Relaxed structures: TiHf2TaSi4

In TiHf2TaSi4, every Ti atom was replaced by V, Zr or Nb. Each began in the structure of TiHf2TaSi4, and the atoms and the lattice relaxed within its symmetry.

VHf2TaSi4 (Pmmm), unstable to distortion according to a learned potential, relaxed in r2SCAN (VASP):
{"group": "Pmmm", "cell": {"a": 3.65, "b": 4.58, "c": 7.534}, "sites": [["Hf", "1d", 0.5, 0, 0.5], ["Hf", "1g", 0, 0.5, 0.5], ["Si", "2q", 0, 0, 0.2411], ["Si", "2t", 0.5, 0.5, 0.2325], ["Ta", "1b", 0.5, 0, 0], ["V", "1e", 0, 0.5, 0]]}

VHf2TaSi4 (Pmmm), unstable to distortion according to a learned potential, relaxed in PBEsol (VASP):
{"group": "Pmmm", "cell": {"a": 3.639, "b": 4.516, "c": 7.533}, "sites": [["Hf", "1d", 0.5, 0, 0.5], ["Hf", "1g", 0, 0.5, 0.5], ["Si", "2q", 0, 0, 0.2406], ["Si", "2t", 0.5, 0.5, 0.2321], ["Ta", "1b", 0.5, 0, 0], ["V", "1e", 0, 0.5, 0]]}

ZrHf2TaSi4 (Pmmm), unstable to distortion according to a learned potential, relaxed in PBEsol (VASP):
{"group": "Pmmm", "cell": {"a": 3.785, "b": 4.68, "c": 7.562}, "sites": [["Hf", "1d", 0.5, 0, 0.5], ["Hf", "1g", 0, 0.5, 0.5], ["Si", "2q", 0, 0, 0.2455], ["Si", "2t", 0.5, 0.5, 0.2493], ["Ta", "1b", 0.5, 0, 0], ["Zr", "1e", 0, 0.5, 0]]}

NbHf2TaSi4 (Pmmm), unstable to distortion according to a learned potential, relaxed in r2SCAN (VASP):
{"group": "Pmmm", "cell": {"a": 3.7, "b": 4.697, "c": 7.579}, "sites": [["Hf", "1d", 0.5, 0, 0.5], ["Hf", "1g", 0, 0.5, 0.5], ["Nb", "1e", 0, 0.5, 0], ["Si", "2q", 0, 0, 0.2432], ["Si", "2t", 0.5, 0.5, 0.244], ["Ta", "1b", 0.5, 0, 0]]}
